Relaxed structures: Ti3Cu2

In Ti3Cu2 at 4 GPa, every Ti atom was replaced by Sc, Zr, Hf or Ta. Each began in the structure of Ti3Cu2, and the atoms and the lattice relaxed at 4 GPa within its symmetry.

Ti3Cu2 (I4/mmm), at 4 GPa, relaxed in AM05 (VASP):
{"group": "I4/mmm", "cell": {"a": 3.021, "c": 15.315}, "sites": [["Cu", "4e", 0, 0, 0.2083], ["Ti", "2a", 0, 0, 0], ["Ti", "4e", 0, 0, 0.3866]]}

Ti3Cu2 (I4/mmm), at 4 GPa, relaxed in SOGGA11 (VASP):
{"group": "I4/mmm", "cell": {"a": 3.122, "c": 15.756}, "sites": [["Cu", "4e", 0, 0, 0.2077], ["Ti", "2a", 0, 0, 0], ["Ti", "4e", 0, 0, 0.387]]}

Ti3Cu2 (I4/mmm), at 4 GPa, relaxed in r2SCAN+SOC (our DFT code):
{"group": "I4/mmm", "cell": {"a": 3.052, "c": 15.379}, "sites": [["Cu", "4e", 0, 0, 0.2085], ["Ti", "2a", 0, 0, 0], ["Ti", "4e", 0, 0, 0.3853]]}

Ti3Cu2 (I4/mmm), at 4 GPa, relaxed in HSEsol (our DFT code):
{"group": "I4/mmm", "cell": {"a": 3.015, "c": 15.453}, "sites": [["Cu", "4e", 0, 0, 0.2087], ["Ti", "2a", 0, 0, 0], ["Ti", "4e", 0, 0, 0.3847]]}

Ti3Cu2 (I4/mmm), at 4 GPa, relaxed in optB88-vdW (CP2K):
{"group": "I4/mmm", "cell": {"a": 3.071, "c": 15.399}, "sites": [["Cu", "4e", 0, 0, 0.2068], ["Ti", "2a", 0, 0, 0], ["Ti", "4e", 0, 0, 0.3877]]}

Sc3Cu2 (I4/mmm), at 4 GPa, relaxed in r2SCAN (our DFT code):
{"group": "I4/mmm", "cell": {"a": 3.23, "c": 17.309}, "sites": [["Cu", "4e", 0, 0, 0.2157], ["Sc", "2a", 0, 0, 0], ["Sc", "4e", 0, 0, 0.3703]]}

Sc3Cu2 (I4/mmm), at 4 GPa, relaxed in PBEsol (our DFT code):
{"group": "I4/mmm", "cell": {"a": 3.199, "c": 16.994}, "sites": [["Cu", "4e", 0, 0, 0.2152], ["Sc", "2a", 0, 0, 0], ["Sc", "4e", 0, 0, 0.3723]]}

Sc3Cu2 (I4/mmm), at 4 GPa, relaxed in SOGGA11 (VASP):
{"group": "I4/mmm", "cell": {"a": 3.305, "c": 17.584}, "sites": [["Cu", "4e", 0, 0, 0.2146], ["Sc", "2a", 0, 0, 0], ["Sc", "4e", 0, 0, 0.372]]}

Sc3Cu2 (I4/mmm), at 4 GPa, relaxed in r2SCAN+SOC (our DFT code):
{"group": "I4/mmm", "cell": {"a": 3.229, "c": 17.31}, "sites": [["Cu", "4e", 0, 0, 0.2157], ["Sc", "2a", 0, 0, 0], ["Sc", "4e", 0, 0, 0.3703]]}

Sc3Cu2 (I4/mmm), at 4 GPa, relaxed in HSEsol (our DFT code):
{"group": "I4/mmm", "cell": {"a": 3.225, "c": 17.159}, "sites": [["Cu", "4e", 0, 0, 0.2154], ["Sc", "2a", 0, 0, 0], ["Sc", "4e", 0, 0, 0.3705]]}

Sc3Cu2 (I4/mmm), at 4 GPa, relaxed in HSE06 (our DFT code):
{"group": "I4/mmm", "cell": {"a": 3.264, "c": 17.281}, "sites": [["Cu", "4e", 0, 0, 0.2148], ["Sc", "2a", 0, 0, 0], ["Sc", "4e", 0, 0, 0.3709]]}

Zr3Cu2 (I4/mmm), at 4 GPa, relaxed in r2SCAN (our DFT code):
{"group": "I4/mmm", "cell": {"a": 3.232, "c": 17.086}, "sites": [["Cu", "4e", 0, 0, 0.2153], ["Zr", "2a", 0, 0, 0], ["Zr", "4e", 0, 0, 0.3764]]}

Zr3Cu2 (I4/mmm), at 4 GPa, relaxed in PBEsol (our DFT code):
{"group": "I4/mmm", "cell": {"a": 3.194, "c": 16.944}, "sites": [["Cu", "4e", 0, 0, 0.2151], ["Zr", "2a", 0, 0, 0], ["Zr", "4e", 0, 0, 0.3775]]}

Zr3Cu2 (I4/mmm), at 4 GPa, relaxed in SOGGA11 (VASP):
{"group": "I4/mmm", "cell": {"a": 3.265, "c": 17.246}, "sites": [["Cu", "4e", 0, 0, 0.2136], ["Zr", "2a", 0, 0, 0], ["Zr", "4e", 0, 0, 0.3797]]}

Zr3Cu2 (I4/mmm), at 4 GPa, relaxed in r2SCAN+SOC (our DFT code):
{"group": "I4/mmm", "cell": {"a": 3.232, "c": 17.085}, "sites": [["Cu", "4e", 0, 0, 0.2152], ["Zr", "2a", 0, 0, 0], ["Zr", "4e", 0, 0, 0.3764]]}

Zr3Cu2 (I4/mmm), at 4 GPa, relaxed in HSEsol (our DFT code):
{"group": "I4/mmm", "cell": {"a": 3.218, "c": 16.913}, "sites": [["Cu", "4e", 0, 0, 0.2151], ["Zr", "2a", 0, 0, 0], ["Zr", "4e", 0, 0, 0.3766]]}

Zr3Cu2 (I4/mmm), at 4 GPa, relaxed in HSE06 (our DFT code):
{"group": "I4/mmm", "cell": {"a": 3.25, "c": 17.053}, "sites": [["Cu", "4e", 0, 0, 0.2147], ["Zr", "2a", 0, 0, 0], ["Zr", "4e", 0, 0, 0.3768]]}

Hf3Cu2 (I4/mmm), at 4 GPa, relaxed in r2SCAN (our DFT code):
{"group": "I4/mmm", "cell": {"a": 3.195, "c": 16.901}, "sites": [["Cu", "4e", 0, 0, 0.2143], ["Hf", "2a", 0, 0, 0], ["Hf", "4e", 0, 0, 0.377]]}

Hf3Cu2 (I4/mmm), at 4 GPa, relaxed in PBEsol (our DFT code):
{"group": "I4/mmm", "cell": {"a": 3.164, "c": 16.813}, "sites": [["Cu", "4e", 0, 0, 0.2144], ["Hf", "2a", 0, 0, 0], ["Hf", "4e", 0, 0, 0.3778]]}

Hf3Cu2 (I4/mmm), at 4 GPa, relaxed in SOGGA11 (VASP):
{"group": "I4/mmm", "cell": {"a": 3.255, "c": 17.292}, "sites": [["Cu", "4e", 0, 0, 0.2134], ["Hf", "2a", 0, 0, 0], ["Hf", "4e", 0, 0, 0.3785]]}

Hf3Cu2 (I4/mmm), at 4 GPa, relaxed in r2SCAN+SOC (our DFT code):
{"group": "I4/mmm", "cell": {"a": 3.194, "c": 16.876}, "sites": [["Cu", "4e", 0, 0, 0.2142], ["Hf", "2a", 0, 0, 0], ["Hf", "4e", 0, 0, 0.3771]]}

Hf3Cu2 (I4/mmm), at 4 GPa, relaxed in HSEsol (our DFT code):
{"group": "I4/mmm", "cell": {"a": 3.186, "c": 16.843}, "sites": [["Cu", "4e", 0, 0, 0.2147], ["Hf", "2a", 0, 0, 0], ["Hf", "4e", 0, 0, 0.3769]]}

Hf3Cu2 (I4/mmm), at 4 GPa, relaxed in HSE06 (our DFT code):
{"group": "I4/mmm", "cell": {"a": 3.218, "c": 17.026}, "sites": [["Cu", "4e", 0, 0, 0.2144], ["Hf", "2a", 0, 0, 0], ["Hf", "4e", 0, 0, 0.3771]]}

Ta3Cu2 (I4/mmm), at 4 GPa, relaxed in r2SCAN (our DFT code):
{"group": "I4/mmm", "cell": {"a": 3.238, "c": 14.551}, "sites": [["Cu", "4e", 0, 0, 0.2081], ["Ta", "2a", 0, 0, 0], ["Ta", "4e", 0, 0, 0.3901]]}

Ta3Cu2 (I4/mmm), at 4 GPa, relaxed in PBEsol (our DFT code):
{"group": "I4/mmm", "cell": {"a": 3.225, "c": 14.441}, "sites": [["Cu", "4e", 0, 0, 0.208], ["Ta", "2a", 0, 0, 0], ["Ta", "4e", 0, 0, 0.3906]]}

Ta3Cu2 (I4/mmm), at 4 GPa, relaxed in AM05 (VASP):
{"group": "I4/mmm", "cell": {"a": 3.221, "c": 14.446}, "sites": [["Cu", "4e", 0, 0, 0.208], ["Ta", "2a", 0, 0, 0], ["Ta", "4e", 0, 0, 0.3909]]}

Ta3Cu2 (I4/mmm), at 4 GPa, relaxed in SOGGA11 (VASP):
{"group": "I4/mmm", "cell": {"a": 3.293, "c": 14.804}, "sites": [["Cu", "4e", 0, 0, 0.2077], ["Ta", "2a", 0, 0, 0], ["Ta", "4e", 0, 0, 0.3934]]}

Ta3Cu2 (I4/mmm), at 4 GPa, relaxed in r2SCAN+SOC (our DFT code):
{"group": "I4/mmm", "cell": {"a": 3.235, "c": 14.563}, "sites": [["Cu", "4e", 0, 0, 0.208], ["Ta", "2a", 0, 0, 0], ["Ta", "4e", 0, 0, 0.3899]]}

Ta3Cu2 (I4/mmm), at 4 GPa, relaxed in HSEsol (our DFT code):
{"group": "I4/mmm", "cell": {"a": 3.225, "c": 14.442}, "sites": [["Cu", "4e", 0, 0, 0.2082], ["Ta", "2a", 0, 0, 0], ["Ta", "4e", 0, 0, 0.3908]]}

Ta3Cu2 (I4/mmm), at 4 GPa, relaxed in HSE06 (our DFT code):
{"group": "I4/mmm", "cell": {"a": 3.249, "c": 14.595}, "sites": [["Cu", "4e", 0, 0, 0.208], ["Ta", "2a", 0, 0, 0], ["Ta", "4e", 0, 0, 0.391]]}

Ta3Cu2 (I4/mmm), at 4 GPa, relaxed in optB88-vdW (CP2K):
{"group": "I4/mmm", "cell": {"a": 3.269, "c": 14.578}, "sites": [["Cu", "4e", 0, 0, 0.2072], ["Ta", "2a", 0, 0, 0], ["Ta", "4e", 0, 0, 0.3915]]}
